Relaxed structures: ThSbSe

In ThSbSe, every Se atom was replaced by S or Te. Each began in the structure of ThSbSe, and the atoms and the lattice relaxed within its symmetry.

ThSbSe (P4/nmm), relaxed in r2SCAN:
{"group": "P4/nmm", "origin": 2, "cell": {"a": 4.289, "c": 8.789}, "sites": [["Sb", "2a", 0.25, 0.75, 0], ["Se", "2c", 0.25, 0.25, 0.3688], ["Th", "2c", 0.25, 0.25, 0.7148]]}

ThSbSe (P4/nmm), relaxed in r2SCAN+SOC:
{"group": "P4/nmm", "origin": 2, "cell": {"a": 4.291, "c": 8.775}, "sites": [["Sb", "2a", 0.25, 0.75, 0], ["Se", "2c", 0.25, 0.25, 0.3689], ["Th", "2c", 0.25, 0.25, 0.7148]]}

ThSbS (P4/nmm), relaxed in PBEsol:
{"group": "P4/nmm", "origin": 2, "cell": {"a": 4.139, "c": 8.449}, "sites": [["S", "2c", 0.25, 0.25, 0.3637], ["Sb", "2a", 0.25, 0.75, 0], ["Th", "2c", 0.25, 0.25, 0.6981]]}

ThSbS (P4/nmm), relaxed in r2SCAN+SOC:
{"group": "P4/nmm", "origin": 2, "cell": {"a": 4.202, "c": 8.575}, "sites": [["S", "2c", 0.25, 0.25, 0.3698], ["Sb", "2a", 0.25, 0.75, 0], ["Th", "2c", 0.25, 0.25, 0.7033]]}

ThSbTe (P4/nmm), relaxed in r2SCAN:
{"group": "P4/nmm", "origin": 2, "cell": {"a": 4.449, "c": 9.176}, "sites": [["Sb", "2a", 0.25, 0.75, 0], ["Te", "2c", 0.25, 0.25, 0.3704], ["Th", "2c", 0.25, 0.25, 0.7371]]}

ThSbTe (P4/nmm), relaxed in PBEsol:
{"group": "P4/nmm", "origin": 2, "cell": {"a": 4.376, "c": 9.046}, "sites": [["Sb", "2a", 0.25, 0.75, 0], ["Te", "2c", 0.25, 0.25, 0.3683], ["Th", "2c", 0.25, 0.25, 0.7321]]}

ThSbTe (P4/nmm), relaxed in r2SCAN+SOC:
{"group": "P4/nmm", "origin": 2, "cell": {"a": 4.454, "c": 9.158}, "sites": [["Sb", "2a", 0.25, 0.75, 0], ["Te", "2c", 0.25, 0.25, 0.3707], ["Th", "2c", 0.25, 0.25, 0.7378]]}

ThSbS (P4/nmm), held on the lattice of ThSbSe, relaxed in r2SCAN:
{"group": "P4/nmm", "origin": 2, "cell": {"a": 4.289, "c": 8.788}, "sites": [["S", "2c", 0.25, 0.25, 0.3732], ["Sb", "2a", 0.25, 0.75, 0], ["Th", "2c", 0.25, 0.25, 0.7049]]}

ThSbS (P4/nmm), held on the lattice of ThSbSe, relaxed in PBEsol:
{"group": "P4/nmm", "origin": 2, "cell": {"a": 4.231, "c": 8.647}, "sites": [["S", "2c", 0.25, 0.25, 0.3683], ["Sb", "2a", 0.25, 0.75, 0], ["Th", "2c", 0.25, 0.25, 0.7004]]}

ThSbS (P4/nmm), held on the lattice of ThSbSe, relaxed in r2SCAN+SOC:
{"group": "P4/nmm", "origin": 2, "cell": {"a": 4.291, "c": 8.776}, "sites": [["S", "2c", 0.25, 0.25, 0.3735], ["Sb", "2a", 0.25, 0.75, 0], ["Th", "2c", 0.25, 0.25, 0.7053]]}
